Computed properties of EuCd2SbAs (P3m1)

This crystal was built from CaCd2As2 (P-3m1) by replacing Ca by Eu, then making a 1 + 1 superlattice of As and Sb (0001) planes.

The geometry is from PBE (VASP, 500 eV cutoff) under symmetry constraints. Values from the machine-learned potential MACE-MPA-0 follow a separate relaxation.

Computing times, on virtual CPUs of a shared server
Method | k-points | One run
PBE (VASP) | 9×9×5 | 2 min on 12 CPUs
MACE-MPA-0 | n/a | under 1 s on 1 CPU
One run is the wall time to compute the 5-atom cell from scratch, at fixed geometry with those k-points, plus any analysis of its bands, orbitals and charges, which differs between methods.

The density of states is a broadened average over interpolated bands, and can be 20% or more from the value at the Fermi level itself. The orbitals' densities at the program's own Fermi level add up to more than the PBE density of states. Two such values in three are over 10% too low, and some by half. PBE: Without U the 4f levels lie too near the Fermi level. The spins were started parallel, and another order may lie lower. The k-mesh alone can make changes of about 3% in the density of states, so its trend here is hardly resolved. A review of the runs doubts the density of states from PBE (VASP), as the average over energy may be centred away from the program's own Fermi level.

The crystal is trigonal (P3m1). Its primitive cell in POSCAR format:
EuCd2SbAs
1.0
4.65 0 0
-2.325 4.027 0
0 0 7.4463
Eu Sb As Cd
1 1 1 2
Direct
0 0 0.9803
0.3333 0.6667 0.2396
0.6667 0.3333 0.7601
0.3333 0.6667 0.6439
0.6667 0.3333 0.3761

At 0 K, MACE-MPA-0 finds no imaginary vibration in a supercell of 40 atoms.

Property | PBE | MACE-MPA-0
Formation energy (eV/atom) | −0.556 | −0.564
Spin moment per atom (μB) | 1.39 | n/a
Volume per atom (Å³) | 27.89 | 27.86
Bulk modulus (GPa) | n/a | 45
Density of states within 0.4 eV of E_F (states/eV per atom) | 0.57 | n/a

It has no band gap in PBE. Local-orbital RPBE in the program PySCF disagrees on the density of states within 0.4 eV of E_F, giving 0.06 states/eV per atom.